Computed properties of PtAuAl2 (Pmm2)

This crystal was modelled from PtAgAl2 (Pmm2; itself made from AgAl by substitution) by replacing Ag by Au.

Structure relaxed by PBEsol in our DFT code. Relaxed separately: the machine-learned potential MACE-MPA-0.

Computing times, on virtual CPUs of a shared Intel Xeon (Granite Rapids) server
Method | k-points | One run
PBEsol (our DFT code) | 13×9×8 | 68 s on 1 CPU
MACE-MPA-0 | n/a | under 1 s on 1 CPU
One run is the wall time to compute the 4-atom cell from scratch, at fixed geometry with those k-points, plus any analysis of its bands, orbitals and charges, which differs between methods.

The plasma energy is the unscreened one, from the bands' slopes on the Fermi surface, which was sampled on a fine grid of its own, and not on the k-mesh. It is not the plasmon's energy, which is shifted by transitions between bands. Among metals that have been measured, Drude fits to optical data mostly come within 10% of such values for simple and noble metals. They are up to about 40% lower for transition metals and their compounds, and lower still for strongly correlated ones. The mean over directions is a root mean square. Spin-orbit coupling can matter with Au and Pt: in tests on metals with 5d elements, it lowered the plasma energy by 5% typically and 17% at most. The product ρλ of resistivity and mean free path follows from the Fermi surface alone, which was sampled on a fine grid of its own, and not on the k-mesh. It assumes one mean free path λ for all electrons, and gives neither ρ nor λ by itself. The smaller it is, the less resistivity a thin film's or wire's surfaces add. As a guide to real films it is rough: among metals that have been measured, fits to resistivity against thickness match it for some, and are larger for most, at times tenfold. The mean over directions is a harmonic one. Spin-orbit coupling can matter with Au and Pt: in tests on W and Pt, it raised ρλ by 10 to 25%.

Property | Method and value
Formation energy (eV/atom) | PBEsol gives −0.531, MACE-MPA-0 gives −0.537
Volume per atom (Å³) | PBEsol gives 15.66, MACE-MPA-0 gives 16.38
Drude plasma energy (mean over directions), in eV | PBEsol gives 6.64
Resistivity times mean free path, ρλ (mean over directions), in 10⁻¹⁶ Ω m² | PBEsol gives 11.3

It has no band gap in PBEsol.

At 0 K, PBEsol in the program GPAW finds no imaginary vibration at the zone centre, though MACE-MPA-0 finds a vibration that is very soft or unstable.

The crystal is orthorhombic (Pmm2). Its primitive cell in POSCAR format:
PtAuAl2
1.0
2.9733 0 0
0 3.9634 0
0 0 5.315
Al Au Pt
2 1 1
Direct
0.5 0.5 0.0119
0 0.5 0.4926
0 0 0.8297
0.5 0 0.3325